Monoclinic NaLiB12C2 from first principles

NaLiB12C2 was built from LiB6C (Amm2) by replacing 50% of the Li by Na in an ordered pattern.

Structure relaxed by PBEsol in the program VASP. Also run on that structure: G0W0@r2SCAN (VASP). Relaxed separately: the machine-learned potential PET-MAD-S 1.6.

Computing times, on virtual CPUs of a shared Intel Xeon server
Method | k-points | One run
PBEsol (VASP) | 5×5×5 | not given
r2SCAN (GPAW) | 5×5×5 | 2.7 min on 4 CPUs
MN15-L (VASP) | 5×5×5 | not given
HSE06 (Quantum ESPRESSO) | 3×3×3 | not given
HSE12s (VASP) | 3×3×3 | not given
G0W0@r2SCAN (VASP) | 3×3×3 | not given
evGW0@r2SCAN (VASP) | 3×3×3 | not given
PET-MAD-S 1.6 | n/a | under 1 s on 1 CPU
One run is the wall time to compute the 16-atom cell from scratch, at fixed geometry with those k-points, plus any analysis of its bands, orbitals and charges, which differs between methods. Semilocal runs correct the energies, forces and stresses of HSE12s (VASP) for a coarse k-mesh, and a single run's time leaves them out.

The G0W0@r2SCAN gap is rough, as its basis and k-mesh aren't fully converged. The formation energy's elemental references include diamond-cubic C.

Monoclinic, Pm (No. 6), with a = 5.321 Å, b = 4.719 Å, c = 5.483 Å, β = 116.8°
Na 1a (0.227, 0, 0.788)
Li 1a (0.792, 0, 0.201)
B 2c (0.058, 0.318, 0.064), 2c (0.576, 0.317, 0.577), 1b (0.326, 1/2, 0.992), 1b (0.987, 1/2, 0.323), 1b (0.653, 1/2, 0.319), 1b (0.312, 1/2, 0.646), 2c (0.422, 0.195, 0.230), 2c (0.220, 0.195, 0.406)
C 2c (0.810, 0.146, 0.823)

Property | PBEsol | G0W0@r2SCAN | PET-MAD-S 1.6
Band gap (eV) | 1.41 | 2.64 | n/a
Formation energy (eV/atom) | −0.157 | n/a | −0.225
Volume per atom (Å³) | 7.68 | n/a | 7.70
Mean static permittivity | 8.3 | n/a | n/a
Bulk modulus (GPa) | 196 | n/a | 175

In PBEsol the gap is direct; the valence edge is mainly B p and C p; the conduction edge is mainly C p and B p. The self-consistent evGW0@r2SCAN in the program VASP gives a band gap of 2.71 eV.

At 0 K, PBEsol finds no imaginary vibration at the zone centre.